Relaxed structures: SnSi2CGe2

The amount of B in strained SnSi2CGe2 was varied, by putting it in place of one Si atom (next to 1 C) in cells of 54, 24 and 12 atoms. In each cell the atoms and the lattice normal to the strained plane relaxed.

SnSi2CGe2 (P3m1), under -2% of biaxial strain in the (0001) plane (on the ordered crystal's own axes), relaxed in LDA (CP2K):
{"group": "P3m1", "cell": {"a": 3.716, "c": 9.244}, "sites": [["C", "1b", "1/3", "2/3", 0.1047], ["Ge", "1a", 0, 0, 0.7493], ["Ge", "1c", "2/3", "1/3", 0.402], ["Si", "1b", "1/3", "2/3", 0.3074], ["Si", "1c", "2/3", "1/3", 0.657], ["Sn", "1a", 0, 0, 0.0296]]}

B substituting for Si (next to 1 C) in SnSi2CGe2 (P3m1), under -2% of biaxial strain in the (0001) plane (on the ordered crystal's own axes), 5.56% B, relaxed in PBEsol (our DFT code):
{"group": "R3m", "cell": {"a": 11.148, "c": 28.094}, "sites": [["B", "3a", 0, 0, 0.0122], ["C", "3a", 0, 0, 0.07], ["C", "3a", 0, 0, 0.4091], ["C", "3a", 0, 0, 0.7426], ["C", "18c", 0.0004, 0.3335, 0.4091], ["Ge", "9b", 0.0992, 0.1983, 0.9803], ["Ge", "9b", 0.1104, 0.5552, 0.3099], ["Ge", "9b", 0.1107, 0.5553, 0.9762], ["Ge", "9b", 0.2198, 0.1099, 0.8613], ["Ge", "9b", 0.2208, 0.4416, 0.8608], ["Ge", "9b", 0.2221, 0.4443, 0.1943], ["Si", "3a", 0, 0, 0.3421], ["Si", "3a", 0, 0, 0.6757], ["Si", "9b", 0.11, 0.555, 0.2256], ["Si", "9b", 0.1102, 0.2204, 0.8952], ["Si", "9b", 0.1105, 0.221, 0.2253], ["Si", "18c", 0.002, 0.3308, 0.0087], ["Sn", "9b", 0.2194, 0.1097, 0.0997], ["Sn", "9b", 0.2221, 0.4442, 0.1009], ["Sn", "9b", 0.2222, 0.4443, 0.4344]]}

B substituting for Si (next to 1 C) in SnSi2CGe2 (P3m1), under -2% of biaxial strain in the (0001) plane (on the ordered crystal's own axes), 5.56% B, relaxed in LDA (CP2K):
{"group": "R3m", "cell": {"a": 11.148, "c": 27.637}, "sites": [["B", "3a", 0, 0, 0.0118], ["C", "3a", 0, 0, 0.0704], ["C", "3a", 0, 0, 0.4093], ["C", "3a", 0, 0, 0.7427], ["C", "18c", 0.0003, 0.3334, 0.4093], ["Ge", "9b", 0.0994, 0.1988, 0.9803], ["Ge", "9b", 0.1104, 0.5552, 0.3101], ["Ge", "9b", 0.1107, 0.5553, 0.9765], ["Ge", "9b", 0.2202, 0.1101, 0.8614], ["Ge", "9b", 0.221, 0.442, 0.8612], ["Ge", "9b", 0.2221, 0.4443, 0.1946], ["Si", "3a", 0, 0, 0.3417], ["Si", "3a", 0, 0, 0.6752], ["Si", "9b", 0.11, 0.555, 0.2251], ["Si", "9b", 0.1102, 0.2203, 0.8945], ["Si", "9b", 0.1106, 0.2212, 0.225], ["Si", "18c", 0.0018, 0.3306, 0.0083], ["Sn", "9b", 0.2197, 0.1098, 0.1001], ["Sn", "9b", 0.2221, 0.4442, 0.1011], ["Sn", "9b", 0.2221, 0.4442, 0.4345]]}

B substituting for Si (next to 1 C) in SnSi2CGe2 (P3m1), under -2% of biaxial strain in the (0001) plane (on the ordered crystal's own axes), 12.5% B, relaxed in PBEsol (our DFT code):
{"group": "P3m1", "cell": {"a": 7.432, "c": 9.306}, "sites": [["B", "1a", 0, 0, 0.2975], ["C", "1a", 0, 0, 0.1252], ["C", "3d", 0.0009, 0.5005, 0.1062], ["Ge", "1b", "1/3", "2/3", 0.7394], ["Ge", "1c", "2/3", "1/3", 0.405], ["Ge", "3d", 0.15, 0.3, 0.395], ["Ge", "3d", 0.3305, 0.1652, 0.754], ["Si", "1c", "2/3", "1/3", 0.6602], ["Si", "3d", 0.0063, 0.5031, 0.3079], ["Si", "3d", 0.1641, 0.3281, 0.6497], ["Sn", "1b", "1/3", "2/3", 0.0255], ["Sn", "3d", 0.3283, 0.1642, 0.0364]]}

B substituting for Si (next to 1 C) in SnSi2CGe2 (P3m1), under -2% of biaxial strain in the (0001) plane (on the ordered crystal's own axes), 12.5% B, relaxed in LDA (CP2K):
{"group": "P3m1", "cell": {"a": 7.432, "c": 9.156}, "sites": [["B", "1a", 0, 0, 0.2987], ["C", "1a", 0, 0, 0.1241], ["C", "3d", 0.0007, 0.5003, 0.1058], ["Ge", "1b", "1/3", "2/3", 0.7392], ["Ge", "1c", "2/3", "1/3", 0.4043], ["Ge", "3d", 0.1506, 0.3012, 0.3947], ["Ge", "3d", 0.3307, 0.1654, 0.7528], ["Si", "1c", "2/3", "1/3", 0.6614], ["Si", "3d", 0.0057, 0.5028, 0.3092], ["Si", "3d", 0.1643, 0.3286, 0.6514], ["Sn", "1b", "1/3", "2/3", 0.0252], ["Sn", "3d", 0.3287, 0.1644, 0.0351]]}

B substituting for Si (next to 1 C) in SnSi2CGe2 (P3m1), under -2% of biaxial strain in the (0001) plane (on the ordered crystal's own axes), 25% B, spin-polarized, relaxed in PBEsol (our DFT code):
12
Lattice="-1.8581 -3.2183 0 -1.8581 3.2183 0 0 0 -18.5427" pbc="T T T"
Ge 0 0 -16.339
Si -1.858 -1.073 -15.424
Ge -1.858 -1.073 -13.051
Si -1.858 1.073 -12.099
C -1.858 1.073 -10.226
Sn 0 0 -9.488
Ge 0 0 -6.856
Si -1.858 -1.073 -5.913
Ge -1.858 -1.073 -3.52
B -1.858 1.073 -2.771
C -1.858 1.073 -1.21
Sn 0 0 -0.453

B substituting for Si (next to 1 C) in SnSi2CGe2 (P3m1), under -2% of biaxial strain in the (0001) plane (on the ordered crystal's own axes), 25% B, spin-polarized, relaxed in r2SCAN (VASP):
12
Lattice="-1.8581 -3.2183 0 -1.8581 3.2183 0 0 0 -18.5878" pbc="T T T"
Ge 0 0 -16.365
Si -1.858 -1.073 -15.458
Ge -1.858 -1.073 -13.079
Si -1.858 1.073 -12.132
C -1.858 1.073 -10.259
Sn 0 0 -9.51
Ge 0 0 -6.871
Si -1.858 -1.073 -5.947
Ge -1.858 -1.073 -3.555
B -1.858 1.073 -2.764
C -1.858 1.073 -1.208
Sn 0 0 -0.437

B substituting for Si (next to 1 C) in SnSi2CGe2 (P3m1), under -2% of biaxial strain in the (0001) plane (on the ordered crystal's own axes), 25% B, spin-polarized, relaxed in LDA (CP2K):
12
Lattice="-1.8581 -3.2183 0 -1.8581 3.2183 0 0 0 -18.2162" pbc="T T T"
Ge 0 0 -16.03
Si -1.858 -1.073 -15.161
Ge -1.858 -1.073 -12.807
Si -1.858 1.073 -11.902
C -1.858 1.073 -10.041
Sn 0 0 -9.321
Ge 0 0 -6.731
Si -1.858 -1.073 -5.845
Ge -1.858 -1.073 -3.482
B -1.858 1.073 -2.72
C -1.858 1.073 -1.173
Sn 0 0 -0.423
